Relaxed structures: Sn2S3Te

One point defect at a time was put into Sn2S3Te: S vacancy (site 1 of 3); S vacancy (site 2 of 3); S vacancy (site 3 of 3). The perfect cell has 24 atoms. Its lattice was held, and the atoms relaxed.

A neutral S vacancy (site 1 of 3) in Sn2S3Te (P3m1), 24-atom cell, relaxed in PBE+D3(BJ) (GPAW):
23
Lattice="3.7482 -6.4921 0 -7.4964 0 0 0 0 -11.9402" pbc="T T T"
Sn -1.913 -5.393 -10.313
Sn 1.824 -5.39 -10.263
Sn -3.795 -2.139 -10.263
Sn -0.035 -2.149 -10.185
S -0.068 -4.354 -8.796
S -3.769 -4.322 -8.833
S -1.913 -1.065 -8.798
S -5.639 -1.019 -8.796
S 1.873 -3.251 -6.045
S -3.412 -0.2 -5.954
S -1.816 -3.294 -5.912
S -7.431 -0.034 -5.912
Sn 0.027 -4.53 -4.762
Sn -5.439 -1.013 -4.762
Sn -3.737 -4.34 -4.516
Sn -1.68 -1.2 -3.969
S -1.836 -5.438 -3.095
S 1.737 -5.132 -3.017
S -4.063 -2.193 -3.017
Te -0.026 -6.483 -0.277
Te -1.894 -3.184 -0.308
Te -0.069 -0.022 -0.308
Te 1.769 -3.191 -0.216

A neutral S vacancy (site 2 of 3) in Sn2S3Te (P3m1), 24-atom cell, relaxed in PBE+D3(BJ) (GPAW):
{"group": "P3m1", "cell": {"a": 7.496, "c": 11.94}, "sites": [["S", "1b", "1/3", "2/3", 0.5077], ["S", "1c", "2/3", "1/3", 0.2686], ["S", "3d", 0.0054, 0.5027, 0.7257], ["S", "3d", 0.1683, 0.3366, 0.2607], ["S", "3d", 0.3261, 0.1631, 0.506], ["Sn", "1a", 0, 0, 0.3794], ["Sn", "1c", "2/3", "1/3", 0.827], ["Sn", "3d", 0.0012, 0.5006, 0.3872], ["Sn", "3d", 0.156, 0.312, 0.8484], ["Te", "1b", "1/3", "2/3", 0.0071], ["Te", "3d", 0.3839, 0.1919, 0.0305]]}

A neutral S vacancy (site 3 of 3) in Sn2S3Te (P3m1), 24-atom cell, relaxed in PBE+D3(BJ) (GPAW):
23
Lattice="3.7482 -6.4921 0 -7.4964 0 0 0 0 -11.9402" pbc="T T T"
Sn -1.855 -5.423 -10.187
Sn 1.905 -5.433 -10.208
Sn 0.016 -2.182 -10.187
Sn -3.708 -2.192 -10.129
S -3.721 -4.408 -8.718
S 0.023 -4.347 -8.744
S -5.621 -1.088 -8.699
S -1.796 -1.074 -8.718
S 0.323 -6.456 -6.061
S 2 -3.551 -6.061
S -1.926 -3.222 -5.97
Sn -5.792 -0.99 -5.22
Sn -0.026 -4.319 -4.567
Sn -3.778 -4.134 -4.329
Sn -2.061 -1.161 -4.329
S -1.945 -5.384 -3.175
S -0.062 -2.123 -3.175
S -4.085 -1.975 -3.132
S 1.865 -5.41 -3.023
Te -1.869 -3.254 -0.191
Te -5.596 -3.238 -0.175
Te -7.459 -0.027 -0.208
Te -3.747 -0.035 -0.175
